Relaxed structures: ZrSe3

A uniaxial stress strained ZrSe3 along [001]. Positive strain is tensile. The atoms and the rest of the lattice relaxed, so that the only stress is the imposed one.

ZrSe3 (P21/m), -0.8% uniaxial strain along [001], relaxed in HSE06+D3 (VASP):
{"group": "P2_1/m", "cell": {"a": 5.402, "b": 3.749, "c": 9.565, "beta": 97.01}, "sites": [["Se", "2e", 0.0393, 0.75, 0.8224], ["Se", "2e", 0.262, 0.25, 0.5533], ["Se", "2e", 0.3917, 0.25, 0.1728], ["Zr", "2e", 0.2165, 0.75, 0.3453]]}

ZrSe3 (P21/m), -0.8% uniaxial strain along [001], relaxed in rev-vdW-DF2 (VASP):
{"group": "P2_1/m", "cell": {"a": 5.424, "b": 3.754, "c": 9.389, "beta": 97.18}, "sites": [["Se", "2e", 0.048, 0.75, 0.828], ["Se", "2e", 0.2629, 0.25, 0.556], ["Se", "2e", 0.3917, 0.25, 0.1628], ["Zr", "2e", 0.2156, 0.75, 0.341]]}

ZrSe3 (P21/m), -0.8% uniaxial strain along [001], relaxed in r2SCAN+D3(BJ) (VASP):
{"group": "P2_1/m", "cell": {"a": 5.429, "b": 3.763, "c": 9.4, "beta": 97.21}, "sites": [["Se", "2e", 0.0425, 0.75, 0.8276], ["Se", "2e", 0.2627, 0.25, 0.5548], ["Se", "2e", 0.3878, 0.25, 0.1645], ["Zr", "2e", 0.2159, 0.75, 0.3425]]}

ZrSe3 (P21/m), +0.8% uniaxial strain along [001], relaxed in HSE06+D3 (VASP):
{"group": "P2_1/m", "cell": {"a": 5.399, "b": 3.746, "c": 9.719, "beta": 97.75}, "sites": [["Se", "2e", 0.0457, 0.75, 0.8197], ["Se", "2e", 0.2629, 0.25, 0.5524], ["Se", "2e", 0.3859, 0.25, 0.1773], ["Zr", "2e", 0.2131, 0.75, 0.347]]}

ZrSe3 (P21/m), +0.8% uniaxial strain along [001], relaxed in rev-vdW-DF2 (VASP):
{"group": "P2_1/m", "cell": {"a": 5.419, "b": 3.747, "c": 9.54, "beta": 97.66}, "sites": [["Se", "2e", 0.0513, 0.75, 0.8261], ["Se", "2e", 0.2633, 0.25, 0.5549], ["Se", "2e", 0.3891, 0.25, 0.1673], ["Zr", "2e", 0.2135, 0.75, 0.3426]]}

ZrSe3 (P21/m), +0.8% uniaxial strain along [001], relaxed in r2SCAN+D3(BJ) (VASP):
{"group": "P2_1/m", "cell": {"a": 5.423, "b": 3.756, "c": 9.552, "beta": 97.79}, "sites": [["Se", "2e", 0.047, 0.75, 0.8258], ["Se", "2e", 0.2632, 0.25, 0.5538], ["Se", "2e", 0.3844, 0.25, 0.169], ["Zr", "2e", 0.2132, 0.75, 0.3439]]}

ZrSe3 (P21/m), +1.6% uniaxial strain along [001], relaxed in HSE06+D3 (VASP):
{"group": "P2_1/m", "cell": {"a": 5.398, "b": 3.745, "c": 9.794, "beta": 98.34}, "sites": [["Se", "2e", 0.0512, 0.75, 0.8185], ["Se", "2e", 0.2637, 0.25, 0.552], ["Se", "2e", 0.3807, 0.25, 0.1794], ["Zr", "2e", 0.2103, 0.75, 0.3478]]}

ZrSe3 (P21/m), +1.6% uniaxial strain along [001], relaxed in rev-vdW-DF2 (VASP):
{"group": "P2_1/m", "cell": {"a": 5.417, "b": 3.745, "c": 9.613, "beta": 98.11}, "sites": [["Se", "2e", 0.0554, 0.75, 0.8252], ["Se", "2e", 0.2639, 0.25, 0.5545], ["Se", "2e", 0.3854, 0.25, 0.1693], ["Zr", "2e", 0.2114, 0.75, 0.3433]]}

ZrSe3 (P21/m), +1.6% uniaxial strain along [001], relaxed in r2SCAN+D3(BJ) (VASP):
{"group": "P2_1/m", "cell": {"a": 5.421, "b": 3.754, "c": 9.625, "beta": 98.11}, "sites": [["Se", "2e", 0.0494, 0.75, 0.825], ["Se", "2e", 0.2635, 0.25, 0.5533], ["Se", "2e", 0.3824, 0.25, 0.1713], ["Zr", "2e", 0.2118, 0.75, 0.3447]]}

ZrSe3 (P21/m), +1.6% uniaxial strain along [001], other dimensions held, relaxed in HSE06+D3 (VASP):
{"group": "P2_1/m", "cell": {"a": 5.402, "b": 3.748, "c": 9.797, "beta": 97.37}, "sites": [["Se", "2e", 0.0414, 0.75, 0.8175], ["Se", "2e", 0.2622, 0.25, 0.5518], ["Se", "2e", 0.3901, 0.25, 0.1802], ["Zr", "2e", 0.2149, 0.75, 0.3482]]}

ZrSe3 (P21/m), +1.6% uniaxial strain along [001], other dimensions held, relaxed in rev-vdW-DF2 (VASP):
{"group": "P2_1/m", "cell": {"a": 5.423, "b": 3.75, "c": 9.616, "beta": 97.54}, "sites": [["Se", "2e", 0.0497, 0.75, 0.8245], ["Se", "2e", 0.263, 0.25, 0.5543], ["Se", "2e", 0.3905, 0.25, 0.1698], ["Zr", "2e", 0.2139, 0.75, 0.3436]]}

ZrSe3 (P21/m), +1.6% uniaxial strain along [001], other dimensions held, relaxed in r2SCAN+D3(BJ) (VASP):
{"group": "P2_1/m", "cell": {"a": 5.427, "b": 3.759, "c": 9.627, "beta": 97.58}, "sites": [["Se", "2e", 0.0444, 0.75, 0.8242], ["Se", "2e", 0.2627, 0.25, 0.5532], ["Se", "2e", 0.3868, 0.25, 0.1717], ["Zr", "2e", 0.214, 0.75, 0.3449]]}
